Relaxed structures: AgNCO

In AgNCO, one C atom in 8 was replaced by Se, Br or Bi. All runs used one cell of 32 atoms, in which the atoms and the lattice relaxed.

AgNCO (P21/m), relaxed in r2SCAN+rVV10:
{"group": "P2_1/m", "cell": {"a": 3.275, "b": 6.109, "c": 5.609, "beta": 93.71}, "sites": [["Ag", "2a", 0, 0, 0], ["C", "2e", 0.3178, 0.75, 0.5762], ["N", "2e", 0.2043, 0.75, 0.7751], ["O", "2e", 0.4389, 0.75, 0.3811]]}

Se substituting for C in AgNCO (P21/m), 1 in 8, relaxed in r2SCAN+rVV10:
32
Lattice="0.236 6.0391 5.5655 0.236 -6.0391 5.5655 7.0493 0 5.8947" pbc="T T T"
O 1.626 -1.51 3.42
C 2.379 1.412 3.364
N 2.747 1.402 4.504
Ag 0.348 -2.946 5.512
Ag 0.348 -0.074 5.512
Ag 3.595 -2.993 5.842
Ag 3.595 -0.027 5.842
Ag 6.968 0.035 5.927
N 1.49 -1.51 6.582
N 1.072 4.529 6.735
N 4.725 -1.51 6.933
O 2.201 -4.608 7.814
O 2.201 1.589 7.814
C 1.445 4.529 7.875
O 5.65 1.536 8.006
C 4.637 4.529 8.049
C 5.041 -1.51 8.093
Se 1.105 -1.51 8.244
C 2.615 1.608 8.929
C 6.046 -4.511 9.124
C 6.046 1.492 9.124
O 2.485 -1.51 9.166
O 5.428 -1.51 9.215
O 4.911 4.529 9.206
N 2.983 1.618 10.07
N 6.413 -4.467 10.267
N 6.413 1.448 10.267
Ag 3.798 -3.006 11.176
Ag 3.798 -0.013 11.176
Ag 7.204 2.985 11.492
N 4.667 -1.51 12.433
O 5.886 1.483 13.571

Se substituting for C in AgNCO (P21/m), 1 in 8, relaxed in rVV10:
32
Lattice="0.128 6.2617 5.6345 0.128 -6.2617 5.6345 7.086 0 5.8293" pbc="T T T"
C 1.133 -1.565 2.316
C 2.405 1.445 3.344
O 1.617 -1.565 3.41
N 2.843 1.432 4.47
Ag 0.233 -3.026 5.579
Ag 0.233 -0.105 5.579
Ag 3.591 -3.091 5.818
Ag 3.591 -0.04 5.818
Ag 6.991 0.055 5.876
N 1.335 -1.565 6.674
N 0.801 4.696 6.831
N 4.565 -1.565 6.977
O 2.067 -4.788 7.874
O 2.067 1.658 7.874
O 5.612 1.584 8.005
C 4.537 4.696 8.031
C 4.928 -1.565 8.132
Se 0.95 -1.565 8.37
C 2.533 1.685 8.978
C 6.042 -4.667 9.12
C 6.042 1.536 9.12
O 4.905 4.696 9.172
O 2.371 -1.565 9.29
O 5.355 -1.565 9.251
N 2.971 1.699 10.105
N 6.456 -4.62 10.259
N 6.456 1.489 10.259
Ag 3.627 -3.144 11.244
Ag 3.627 0.014 11.244
Ag 7.119 3.075 11.511
N 4.348 -1.565 12.498
O 5.74 1.547 13.64

Br substituting for C in AgNCO (P21/m), 1 in 8, spin-polarized, relaxed in r2SCAN+rVV10:
32
Lattice="0.219 6.0806 5.5487 0.219 -6.0806 5.5487 6.9801 0 5.857" pbc="T T T"
C 2.343 1.402 3.308
O 1.624 -1.52 3.433
N 2.697 1.387 4.453
Ag 0.321 -2.976 5.526
Ag 0.321 -0.064 5.526
Ag 3.532 -3.01 5.801
Ag 3.532 -0.031 5.801
Ag 6.902 0.049 5.922
N 1.444 -1.52 6.582
N 1.032 4.56 6.737
N 4.64 -1.52 6.892
O 2.166 -4.655 7.735
O 2.166 1.615 7.735
C 1.417 4.56 7.873
C 4.979 -1.52 8.045
O 5.594 1.572 7.969
C 4.618 4.56 7.963
Br 1.079 -1.52 8.324
C 2.562 1.638 8.857
C 5.973 -4.555 9.092
C 5.973 1.515 9.092
O 4.94 4.56 9.11
O 2.536 -1.52 9.236
O 5.389 -1.52 9.159
N 2.916 1.654 10.002
N 6.32 -4.497 10.241
N 6.32 1.457 10.241
Ag 3.701 -3.027 11.094
Ag 3.701 -0.013 11.094
Ag 7.121 2.992 11.471
N 4.58 -1.52 12.341
O 5.813 1.468 13.517

Br substituting for C in AgNCO (P21/m), 1 in 8, spin-polarized, relaxed in rVV10:
32
Lattice="0.0783 6.3495 5.6139 0.0783 -6.3495 5.6139 6.9579 0 5.7497" pbc="T T T"
C 1.082 -1.587 2.335
C 2.363 1.432 3.263
O 1.578 -1.587 3.425
N 2.8 1.423 4.389
Ag 0.193 -3.1 5.591
Ag 0.193 -0.075 5.591
Ag 3.482 -3.127 5.761
Ag 3.482 -0.048 5.761
Ag 6.855 0.061 5.824
N 1.225 -1.587 6.657
N 0.681 4.762 6.838
N 4.385 -1.587 6.942
O 1.985 -4.893 7.767
O 1.985 1.719 7.767
O 5.492 1.635 7.915
C 4.433 4.762 7.918
C 4.786 -1.587 8.084
Br 0.853 -1.587 8.435
C 2.441 1.742 8.876
C 5.909 -4.751 9.035
C 5.909 1.576 9.035
O 4.849 4.762 9.045
O 5.243 -1.587 9.19
O 2.341 -1.587 9.387
N 2.879 1.751 10.003
N 6.31 -4.692 10.176
N 6.31 1.517 10.176
Ag 3.456 -3.196 11.132
Ag 3.456 0.021 11.132
Ag 6.934 3.114 11.438
N 4.137 -1.587 12.383
O 5.57 1.54 13.529

Bi substituting for C in AgNCO (P21/m), 1 in 8, spin-polarized, relaxed in r2SCAN+rVV10:
32
Lattice="0.0998 5.9913 5.5656 0.0998 -5.9913 5.5656 7.3267 0 5.7455" pbc="T T T"
C 1.183 -1.498 2.54
O 1.547 -1.498 3.671
N 2.995 1.318 4.39
Ag 4.289 0.086 5.537
Ag 0.37 3.031 5.459
Ag 3.409 3 5.651
N 5.062 -1.498 6.761
N 0.931 4.493 6.958
Bi 1.983 -1.498 7.618
O 2.206 -4.234 7.78
O 2.206 1.238 7.78
O 5.568 1.485 7.841
C 5.282 -1.498 7.945
C 4.647 4.493 8.055
C 2.664 -4.478 8.862
C 2.664 1.483 8.862
C 6.121 1.555 8.889
O 5.491 -1.498 9.111
O 5.21 4.493 9.105
O 1.919 -1.498 9.624
N 6.655 -4.628 9.96
N 6.655 1.632 9.96
N 3.095 1.677 9.956
Ag 0.47 -0.036 11.025
Ag 4.389 2.909 11.102
Ag 3.508 -0.005 11.216
Ag 6.941 -3.062 11.336
Ag 6.941 0.066 11.336
N 4.183 -1.498 12.567
N 7.374 -1.498 12.581
O 5.668 1.511 13.406
C 6.221 1.441 14.454
